Relaxed structures: TiNb2Cu

In TiNb2Cu, one Ti atom in 8 was replaced by V or Mo. All runs used one cell of 32 atoms, in which the atoms and the lattice relaxed.

TiNb2Cu (P4mm), relaxed in HSE06:
{"group": "P4mm", "cell": {"a": 3.289, "c": 5.994}, "sites": [["Cu", "1b", 0.5, 0.5, 0.2431], ["Nb", "1a", 0, 0, 0.4996], ["Nb", "1b", 0.5, 0.5, 0.7456], ["Ti", "1a", 0, 0, 0.9982]]}

TiNb2Cu (P4mm), relaxed in HSE12:
{"group": "P4mm", "cell": {"a": 3.287, "c": 5.994}, "sites": [["Cu", "1b", 0.5, 0.5, 0.2432], ["Nb", "1a", 0, 0, 0.5003], ["Nb", "1b", 0.5, 0.5, 0.7455], ["Ti", "1a", 0, 0, 0.9975]]}

V substituting for Ti in TiNb2Cu (P4mm), 1 in 8, relaxed in r2SCAN:
{"group": "I4mm", "cell": {"a": 9.285, "c": 11.931}, "sites": [["Cu", "8d", 0, 0.2451, 0.1198], ["Cu", "8d", 0, 0.2487, 0.6224], ["Nb", "2a", 0, 0, 0.2436], ["Nb", "2a", 0, 0, 0.7473], ["Nb", "4b", 0, 0.5, 0.2472], ["Nb", "8c", 0.2493, 0.2493, 0.2474], ["Nb", "8d", 0, 0.2472, 0.8755], ["Nb", "8d", 0, 0.2504, 0.3732], ["Ti", "2a", 0, 0, 0.5], ["Ti", "4b", 0, 0.5, 0.0025], ["Ti", "8c", 0.2494, 0.2494, 0.502], ["V", "2a", 0, 0, 0.9947]]}

V substituting for Ti in TiNb2Cu (P4mm), 1 in 8, relaxed in PBEsol:
{"group": "I4mm", "cell": {"a": 9.221, "c": 11.793}, "sites": [["Cu", "8d", 0, 0.2457, 0.1199], ["Cu", "8d", 0, 0.249, 0.6222], ["Nb", "2a", 0, 0, 0.2433], ["Nb", "2a", 0, 0, 0.7472], ["Nb", "4b", 0, 0.5, 0.247], ["Nb", "8c", 0.2494, 0.2494, 0.2473], ["Nb", "8d", 0, 0.2475, 0.8756], ["Nb", "8d", 0, 0.2503, 0.3734], ["Ti", "2a", 0, 0, 0.5002], ["Ti", "4b", 0, 0.5, 0.0023], ["Ti", "8c", 0.2495, 0.2495, 0.5019], ["V", "2a", 0, 0, 0.9952]]}

V substituting for Ti in TiNb2Cu (P4mm), 1 in 8, relaxed in HSE06:
{"group": "I4mm", "cell": {"a": 9.281, "c": 11.955}, "sites": [["Cu", "8d", 0, 0.2456, 0.1195], ["Cu", "8d", 0, 0.249, 0.6227], ["Nb", "2a", 0, 0, 0.2452], ["Nb", "2a", 0, 0, 0.7494], ["Nb", "4b", 0, 0.5, 0.25], ["Nb", "8c", 0.2488, 0.2488, 0.2498], ["Nb", "8d", 0, 0.2466, 0.8754], ["Nb", "8d", 0, 0.2505, 0.3726], ["Ti", "2a", 0, 0, 0.498], ["Ti", "4b", 0, 0.5, 0.0007], ["Ti", "8c", 0.2489, 0.2489, 0.5001], ["V", "2a", 0, 0, 0.9916]]}

V substituting for Ti in TiNb2Cu (P4mm), 1 in 8, relaxed in HSE12:
{"group": "I4mm", "cell": {"a": 9.277, "c": 11.955}, "sites": [["Cu", "8d", 0, 0.2458, 0.1194], ["Cu", "8d", 0, 0.249, 0.6228], ["Nb", "2a", 0, 0, 0.2454], ["Nb", "2a", 0, 0, 0.7494], ["Nb", "4b", 0, 0.5, 0.2505], ["Nb", "8c", 0.2485, 0.2485, 0.2501], ["Nb", "8d", 0, 0.2462, 0.8756], ["Nb", "8d", 0, 0.2506, 0.3725], ["Ti", "2a", 0, 0, 0.4976], ["Ti", "4b", 0, 0.5, 0.0005], ["Ti", "8c", 0.2485, 0.2485, 0.4998], ["V", "2a", 0, 0, 0.9911]]}

Mo substituting for Ti in TiNb2Cu (P4mm), 1 in 8, relaxed in r2SCAN:
{"group": "I4mm", "cell": {"a": 9.301, "c": 11.932}, "sites": [["Cu", "8d", 0, 0.2495, 0.6227], ["Cu", "8d", 0, 0.2511, 0.1204], ["Mo", "2a", 0, 0, 0.9984], ["Nb", "2a", 0, 0, 0.2412], ["Nb", "2a", 0, 0, 0.7451], ["Nb", "4b", 0, 0.5, 0.2484], ["Nb", "8c", 0.2492, 0.2492, 0.2471], ["Nb", "8d", 0, 0.2476, 0.8758], ["Nb", "8d", 0, 0.2504, 0.3725], ["Ti", "2a", 0, 0, 0.4991], ["Ti", "4b", 0, 0.5, 0.002], ["Ti", "8c", 0.2478, 0.2478, 0.5019]]}

Mo substituting for Ti in TiNb2Cu (P4mm), 1 in 8, relaxed in PBEsol:
{"group": "I4mm", "cell": {"a": 9.236, "c": 11.798}, "sites": [["Cu", "8d", 0, 0.2496, 0.6224], ["Cu", "8d", 0, 0.251, 0.1205], ["Mo", "2a", 0, 0, 0.9987], ["Nb", "2a", 0, 0, 0.2416], ["Nb", "2a", 0, 0, 0.7452], ["Nb", "4b", 0, 0.5, 0.248], ["Nb", "8c", 0.2495, 0.2495, 0.2471], ["Nb", "8d", 0, 0.2481, 0.8757], ["Nb", "8d", 0, 0.2502, 0.3729], ["Ti", "2a", 0, 0, 0.4993], ["Ti", "4b", 0, 0.5, 0.0018], ["Ti", "8c", 0.2483, 0.2483, 0.5018]]}

Mo substituting for Ti in TiNb2Cu (P4mm), 1 in 8, relaxed in HSE06:
{"group": "I4mm", "cell": {"a": 9.295, "c": 11.954}, "sites": [["Cu", "8d", 0, 0.2491, 0.6231], ["Cu", "8d", 0, 0.2507, 0.12], ["Mo", "2a", 0, 0, 0.9959], ["Nb", "2a", 0, 0, 0.2422], ["Nb", "2a", 0, 0, 0.7473], ["Nb", "4b", 0, 0.5, 0.2512], ["Nb", "8c", 0.2486, 0.2486, 0.2493], ["Nb", "8d", 0, 0.2472, 0.8757], ["Nb", "8d", 0, 0.2506, 0.3719], ["Ti", "2a", 0, 0, 0.4974], ["Ti", "4b", 0, 0.5, 0.0003], ["Ti", "8c", 0.2473, 0.2473, 0.5]]}

Mo substituting for Ti in TiNb2Cu (P4mm), 1 in 8, relaxed in HSE12:
{"group": "I4mm", "cell": {"a": 9.291, "c": 11.954}, "sites": [["Cu", "8d", 0, 0.2491, 0.6233], ["Cu", "8d", 0, 0.2508, 0.1198], ["Mo", "2a", 0, 0, 0.9956], ["Nb", "2a", 0, 0, 0.242], ["Nb", "2a", 0, 0, 0.7476], ["Nb", "4b", 0, 0.5, 0.2517], ["Nb", "8c", 0.2481, 0.2481, 0.2495], ["Nb", "8d", 0, 0.247, 0.8758], ["Nb", "8d", 0, 0.2508, 0.3719], ["Ti", "2a", 0, 0, 0.4973], ["Ti", "4b", 0, 0.5, 0.0001], ["Ti", "8c", 0.2469, 0.2469, 0.4997]]}
